Relaxed structures: SrAg2Al3

In SrAg2Al3, a fraction x of the Ag atoms was replaced by Au. Every composition used one cell of 12 atoms with 4 of these sites, and the atoms and the lattice relaxed.

SrAg2Al3 (P6/mmm), relaxed in MS-PBEl (VASP):
{"group": "P6/mmm", "cell": {"a": 5.663, "c": 4.408}, "sites": [["Ag", "2c", "1/3", "2/3", 0], ["Al", "3g", 0, 0.5, 0.5], ["Sr", "1a", 0, 0, 0]]}

SrAg2Al3 (P6/mmm), relaxed in HSE12 (our DFT code):
{"group": "P6/mmm", "cell": {"a": 5.624, "c": 4.461}, "sites": [["Ag", "2c", "1/3", "2/3", 0], ["Al", "3g", 0, 0.5, 0.5], ["Sr", "1a", 0, 0, 0]]}

Sr2Ag3AuAl6 (P-6m2), relaxed in PBEsol (our DFT code):
{"group": "P-6m2", "cell": {"a": 5.593, "c": 8.721}, "sites": [["Ag", "1b", 0, 0, 0.5], ["Ag", "1c", "1/3", "2/3", 0], ["Ag", "1d", "1/3", "2/3", 0.5], ["Al", "6n", 0.1667, 0.3334, 0.2485], ["Au", "1a", 0, 0, 0], ["Sr", "1e", "2/3", "1/3", 0], ["Sr", "1f", "2/3", "1/3", 0.5]]}

Sr2Ag3AuAl6 (P-6m2), relaxed in MS-PBEl (VASP):
{"group": "P-6m2", "cell": {"a": 5.669, "c": 8.744}, "sites": [["Ag", "1b", 0, 0, 0.5], ["Ag", "1c", "1/3", "2/3", 0], ["Ag", "1d", "1/3", "2/3", 0.5], ["Al", "6n", 0.1667, 0.3334, 0.248], ["Au", "1a", 0, 0, 0], ["Sr", "1e", "2/3", "1/3", 0], ["Sr", "1f", "2/3", "1/3", 0.5]]}

Sr2Ag3AuAl6 (P-6m2), relaxed in HSE06 (our DFT code):
{"group": "P-6m2", "cell": {"a": 5.635, "c": 8.847}, "sites": [["Ag", "1b", 0, 0, 0.5], ["Ag", "1c", "1/3", "2/3", 0], ["Ag", "1d", "1/3", "2/3", 0.5], ["Al", "6n", 0.1666, 0.3331, 0.2478], ["Au", "1a", 0, 0, 0], ["Sr", "1e", "2/3", "1/3", 0], ["Sr", "1f", "2/3", "1/3", 0.5]]}

SrAgAuAl3 (P63/mmc), relaxed in PBEsol (our DFT code):
{"group": "P6_3/mmc", "cell": {"a": 5.6, "c": 8.672}, "sites": [["Ag", "2c", "1/3", "2/3", 0.25], ["Al", "6g", 0, 0.5, 0], ["Au", "2d", "1/3", "2/3", 0.75], ["Sr", "2b", 0, 0, 0.25]]}

SrAgAuAl3 (P63/mmc), relaxed in MS-PBEl (VASP):
{"group": "P6_3/mmc", "cell": {"a": 5.676, "c": 8.679}, "sites": [["Ag", "2c", "1/3", "2/3", 0.25], ["Al", "6g", 0, 0.5, 0], ["Au", "2d", "1/3", "2/3", 0.75], ["Sr", "2b", 0, 0, 0.25]]}

SrAgAuAl3 (P63/mmc), relaxed in HSE06 (our DFT code):
{"group": "P6_3/mmc", "cell": {"a": 5.635, "c": 8.783}, "sites": [["Ag", "2c", "1/3", "2/3", 0.25], ["Al", "6g", 0, 0.5, 0], ["Au", "2d", "1/3", "2/3", 0.75], ["Sr", "2b", 0, 0, 0.25]]}

SrAgAuAl3 (P63/mmc), relaxed in HSE12 (our DFT code):
{"group": "P6_3/mmc", "cell": {"a": 5.624, "c": 8.793}, "sites": [["Ag", "2c", "1/3", "2/3", 0.25], ["Al", "6g", 0, 0.5, 0], ["Au", "2d", "1/3", "2/3", 0.75], ["Sr", "2b", 0, 0, 0.25]]}

Sr2AgAu3Al6 (P-6m2), relaxed in PBEsol (our DFT code):
{"group": "P-6m2", "cell": {"a": 5.625, "c": 8.597}, "sites": [["Ag", "1f", "2/3", "1/3", 0.5], ["Al", "6n", 0.0001, 0.5, 0.2485], ["Au", "1c", "1/3", "2/3", 0], ["Au", "1d", "1/3", "2/3", 0.5], ["Au", "1e", "2/3", "1/3", 0], ["Sr", "1a", 0, 0, 0], ["Sr", "1b", 0, 0, 0.5]]}

Sr2AgAu3Al6 (P-6m2), relaxed in MS-PBEl (VASP):
{"group": "P-6m2", "cell": {"a": 5.696, "c": 8.605}, "sites": [["Ag", "1f", "2/3", "1/3", 0.5], ["Al", "6n", 0.5001, 0.0001, 0.248], ["Au", "1c", "1/3", "2/3", 0], ["Au", "1d", "1/3", "2/3", 0.5], ["Au", "1e", "2/3", "1/3", 0], ["Sr", "1a", 0, 0, 0], ["Sr", "1b", 0, 0, 0.5]]}

Sr2AgAu3Al6 (P-6m2), relaxed in HSE06 (our DFT code):
{"group": "P-6m2", "cell": {"a": 5.658, "c": 8.69}, "sites": [["Ag", "1f", "2/3", "1/3", 0.5], ["Al", "6n", 0.0004, 0.5002, 0.2479], ["Au", "1c", "1/3", "2/3", 0], ["Au", "1d", "1/3", "2/3", 0.5], ["Au", "1e", "2/3", "1/3", 0], ["Sr", "1a", 0, 0, 0], ["Sr", "1b", 0, 0, 0.5]]}

SrAu2Al3 (P6/mmm), relaxed in MS-PBEl (VASP):
{"group": "P6/mmm", "cell": {"a": 5.71, "c": 4.27}, "sites": [["Al", "3g", 0, 0.5, 0.5], ["Au", "2c", "1/3", "2/3", 0], ["Sr", "1a", 0, 0, 0]]}

SrAu2Al3 (P6/mmm), relaxed in HSE12 (our DFT code):
{"group": "P6/mmm", "cell": {"a": 5.66, "c": 4.311}, "sites": [["Al", "3g", 0, 0.5, 0.5], ["Au", "2c", "1/3", "2/3", 0], ["Sr", "1a", 0, 0, 0]]}
